Relaxed structures: GaS

One point defect at a time was put into a sheet of GaS: Ga vacancy; S-on-Ga antisite; Ga-on-S antisite. The perfect cell has 36 atoms. Its lattice was held, and the atoms relaxed.

A sheet of GaS, relaxed in PBE (GPAW):
36
Lattice="10.9263 0 0 -5.4632 9.4625 0 0 0 17.6563" pbc="T T F"
S 1.821 1.051 6.493
S 5.463 1.051 6.493
S 9.105 1.051 6.493
S 0 4.206 6.493
S 3.642 4.206 6.493
S 7.284 4.206 6.493
S -1.821 7.36 6.493
S 1.821 7.36 6.493
S 5.463 7.36 6.493
Ga 0 2.103 7.589
Ga 3.642 2.103 7.589
Ga 7.284 2.103 7.589
Ga -1.821 5.257 7.589
Ga 1.821 5.257 7.589
Ga 5.463 5.257 7.589
Ga -3.642 8.411 7.589
Ga 0 8.411 7.589
Ga 3.642 8.411 7.589
Ga 0 2.103 10.068
Ga 3.642 2.103 10.068
Ga 7.284 2.103 10.068
Ga -1.821 5.257 10.068
Ga 1.821 5.257 10.068
Ga 5.463 5.257 10.068
Ga -3.642 8.411 10.068
Ga 0 8.411 10.068
Ga 3.642 8.411 10.068
S 1.821 1.051 11.164
S 5.463 1.051 11.164
S 9.105 1.051 11.164
S 0 4.206 11.164
S 3.642 4.206 11.164
S 7.284 4.206 11.164
S -1.821 7.36 11.164
S 1.821 7.36 11.164
S 5.463 7.36 11.164

A neutral Ga vacancy in a sheet of GaS, 36-atom cell, spin-polarized, relaxed in PBE (GPAW):
35
Lattice="10.9263 0 0 -5.4632 9.4625 0 0 0 17.6563" pbc="T T F"
S 1.923 0.993 6.473
S 9.003 0.993 6.473
S 5.463 1.05 6.504
S 3.648 4.209 6.485
S 7.278 4.209 6.485
S 0 4.323 6.473
S -1.82 7.36 6.504
S 1.82 7.36 6.504
S 5.463 7.352 6.485
Ga 0 2.103 6.788
Ga 5.463 5.257 7.609
Ga 0 8.411 7.629
Ga 3.703 2.152 7.664
Ga 7.224 2.152 7.664
Ga -1.894 5.285 7.664
Ga 1.894 5.285 7.664
Ga -3.655 8.334 7.664
Ga 3.655 8.334 7.664
Ga 3.589 2.073 10.144
Ga 7.337 2.073 10.144
Ga -1.769 5.226 10.144
Ga 1.769 5.226 10.144
Ga 5.463 5.257 10.093
Ga 0 8.411 10.108
Ga -3.643 8.472 10.144
Ga 3.643 8.472 10.144
S 1.744 1.096 11.083
S 9.182 1.096 11.083
S 0 4.117 11.083
S 5.463 1.049 11.179
S 3.644 4.207 11.17
S 7.282 4.207 11.17
S -1.819 7.361 11.179
S 1.819 7.361 11.179
S 5.463 7.357 11.17

A neutral S-on-Ga antisite in a sheet of GaS, 36-atom cell, spin-polarized, relaxed in PBE (GPAW):
36
Lattice="10.9263 0 0 -5.4632 9.4625 0 0 0 17.6563" pbc="T T F"
S -0.035 4.408 6.326
S 7.208 4.213 6.44
S 9.043 1.082 6.497
S 3.634 4.172 6.526
S 1.824 7.447 6.483
S -1.901 7.478 6.53
S 1.775 1.088 6.563
S 5.392 1.081 6.567
S 5.462 7.404 6.593
Ga -0.073 2.312 7.281
Ga -1.919 5.326 7.476
Ga 1.837 5.325 7.512
Ga 7.227 2.143 7.619
Ga 5.433 5.266 7.624
Ga -0.02 8.432 7.632
Ga 3.63 8.444 7.667
Ga 3.584 2.108 7.75
Ga -3.689 8.473 7.775
S 0.161 2.282 9.627
Ga -1.932 5.236 9.929
Ga 1.9 5.259 9.974
Ga 7.304 2.047 10.091
Ga 5.446 5.226 10.104
Ga 0.006 8.37 10.109
Ga 3.633 8.409 10.154
Ga 3.557 1.968 10.253
Ga -3.599 8.466 10.288
S -0.025 4.017 10.768
S 5.526 0.997 11.205
S 9.035 1.001 11.238
S 3.608 4.177 11.175
S 7.288 4.174 11.155
S -1.756 7.2 11.172
S 1.807 7.273 11.185
S 5.45 7.317 11.211
S 2.142 0.82 11.637

A neutral Ga-on-S antisite in a sheet of GaS, 36-atom cell, spin-polarized, relaxed in PBE (GPAW):
36
Lattice="10.9263 0 0 -5.4632 9.4625 0 0 0 17.6563" pbc="T T F"
S 5.477 1.037 6.456
S 9.091 1.037 6.456
S 0.006 4.225 6.456
S 3.636 4.225 6.456
S 7.284 4.206 6.509
S -1.801 7.355 6.456
S 5.443 7.355 6.456
S 1.821 7.36 6.555
S 1.821 1.051 6.671
Ga 7.284 2.085 7.576
Ga -0.084 2.152 7.6
Ga 3.727 2.152 7.6
Ga 1.821 5.232 7.601
Ga -1.806 5.266 7.576
Ga 5.448 5.266 7.576
Ga -3.642 8.314 7.6
Ga -0.022 8.424 7.601
Ga 3.664 8.424 7.601
Ga 7.284 2.088 10.059
Ga -0.209 2.223 10.089
Ga 3.851 2.223 10.089
Ga 1.821 5.226 10.086
Ga -1.809 5.264 10.059
Ga 5.451 5.264 10.059
Ga -3.642 8.17 10.089
Ga -0.027 8.426 10.086
Ga 3.669 8.426 10.086
Ga 1.821 1.051 10.671
S 7.284 4.206 11.131
S 1.821 7.36 11.128
S 5.527 1.046 11.229
S 9.041 1.046 11.229
S -0.028 4.264 11.229
S 3.67 4.264 11.229
S -1.785 7.307 11.229
S 5.427 7.307 11.229
